Orthorhombic TiNbWAl9 from first principles

The starting structure is that of TiAl3 (I4/mmm), with 1/3 of the Ti replaced by Nb and 1/3 of the Ti replaced by W in one ordered arrangement.

Method
Structure relaxed by PBEsol in a DFT program. Relaxed separately: the hybrid HSE06 and the machine-learned potential PET-OMAD-S.

Computing times, on virtual CPUs of a shared AMD EPYC server
Method | k-points | One run
PBEsol | 8×8×8 | 90 s on 1 CPU
r2SCAN | 8×8×8 | 2.2 min on 1 CPU
HSE06 | 8×8×8 | 83 s on 12 CPUs
HSEsol | 8×8×8 | 80 s on 12 CPUs
PET-OMAD-S | n/a | under 1 s on 1 CPU
One run is the wall time to compute the 12-atom cell from scratch, at fixed geometry with those k-points, plus any analysis of its bands, orbitals and charges, which differs between methods.

HSE06 tends to make a metal's bands too wide and its moments too large, so a GGA is often nearer to measurement. The density of states is a broadened average over interpolated bands, and can be 20% or more from the value at the Fermi level itself.

Properties
Formation energy (eV/atom): PBEsol gives −0.339, HSE06 gives −0.396, PET-OMAD-S gives −0.327
Volume per atom (Å³): PBEsol gives 15.26, HSE06 gives 15.31, PET-OMAD-S gives 15.25
Bulk modulus (GPa): PBEsol gives 134, PET-OMAD-S gives 124
Density of states within 0.4 eV of E_F (states/eV per atom): PBEsol gives 0.24, HSE06 gives 0.15
Shear modulus (GPa): PBEsol gives 107, PET-OMAD-S gives 87
Debye temperature from elasticity (K): PBEsol gives 604, PET-OMAD-S gives 544

It has no band gap in PBEsol. It has none in HSE06 or HSEsol either.

Stability
At 0 K, PBEsol finds no imaginary vibration in a supercell of 96 atoms.

Structure
The crystal is orthorhombic (Fmm2). Its primitive cell in extended XYZ format, in Å:
12
Lattice="2.6878 4.2256 0 -2.6878 4.2256 0 2.6878 0 8.0616" pbc="T T T"
Al 2.688 4.226 8.038
Al 1.344 2.113 6.708
Al 1.344 6.338 6.708
Al 0 4.226 5.365
Al 1.344 6.338 4.034
Al 1.344 2.113 4.034
Al 2.688 4.226 2.721
Al 1.344 2.113 1.352
Al 1.344 6.338 1.352
Ti 2.688 4.226 5.364
Nb 2.688 4.226 0.034
W 0 4.226 2.662